CaIn2Cl4 (C2/m)

CaIn2Cl4 was derived from MgTl2Cl4 (C2/m) by replacing Tl by In, then replacing Mg by Ca.

Method
The geometry is from r2SCAN+rVV10 (500 eV cutoff) under symmetry constraints. Single-point runs followed with the hybrid HSE06 and the hybrid DD-RSH-CAM. Values from rVV10 follow a separate relaxation.

Computing times, on virtual CPUs of a shared AMD EPYC server
Method | k-points | One run
r2SCAN+rVV10 | 10×10×5 | 62 s on 2 CPUs
rVV10 | 10×10×5 | 82 s on 1 CPU
r2SCAN | 10×10×5 | 70 s on 1 CPU
DD-RSH-CAM | 6×6×3 | 1.8 min on 2 CPUs
HSE06 | 10×10×5 | 64 s on 12 CPUs
One run is the wall time to compute the 7-atom cell from scratch, at fixed geometry with those k-points, plus any analysis of its bands, orbitals and charges, which differs between methods. One run of DD-RSH-CAM leaves out the run for its permittivity.

DD-RSH-CAM is a range-separated dielectric-dependent hybrid on PBE, with full exact exchange at short range and a share 1/ε∞ at long range. Its range is here the published mean, and isn't fitted. By the cell's electronic permittivity in r2SCAN, 1/ε∞ is 27.0%.

Structure
The crystal is monoclinic (C2/m). Its primitive cell in POSCAR format:
CaIn2Cl4
1.0
0 -4.0059 0
-6.4837 2.003 0.0094
3.3918 0 -8.0647
Ca Cl In
1 4 2
Direct
0 0 0
0.9731 0.9462 0.6792
0.0269 0.0538 0.3208
0.6515 0.3029 0.0429
0.3485 0.6971 0.9571
0.6448 0.2896 0.6895
0.3552 0.7104 0.3105

Ca has 6 Cl at 2.69 to 2.73 Å; In has 3 Cl at 2.97 to 3.06 Å.

Properties
Band gap (eV): r2SCAN+rVV10 gives 3.31, HSE06 gives 3.83, rVV10 gives 2.66, DD-RSH-CAM gives 4.70
Formation energy (eV/atom): r2SCAN+rVV10 gives −1.746, rVV10 gives −1.713
Volume per atom (Å³): r2SCAN+rVV10 gives 29.91, rVV10 gives 29.16
Bulk modulus (GPa): rVV10 gives 12
Harmonic-mean electron mass (m_e): r2SCAN+rVV10 gives 0.629, rVV10 gives 0.656
Harmonic-mean hole mass (m_e): HSE06 gives 1.73, rVV10 gives 1.14
Shear modulus (GPa): rVV10 gives 9
Highest TO phonon at Γ (cm⁻¹): r2SCAN+rVV10 gives 254, rVV10 gives 239

In r2SCAN+rVV10 the gap is indirect; the valence edge is mainly In s and Cl p; the conduction edge is mainly In p.

Stability
At 0 K, r2SCAN+rVV10 finds no imaginary vibration at the zone centre.